Relaxed structures: GeBi2Te4

In GeBi2Te4, every Bi atom was replaced by Sc, Ga or Sb. Each began in the structure of GeBi2Te4, and the atoms and the lattice relaxed within its symmetry.

GeGa2Te4 (I-4m2), unstable to distortion according to a learned potential, relaxed in PBE (VASP):
{"group": "I-4m2", "cell": {"a": 5.857, "c": 11.472}, "sites": [["Ga", "2b", 0, 0, 0.5], ["Ga", "2d", 0, 0.5, 0.75], ["Ge", "2a", 0, 0, 0], ["Te", "4e", 0, 0, 0.2528], ["Te", "4f", 0, 0.5, 0.506]]}
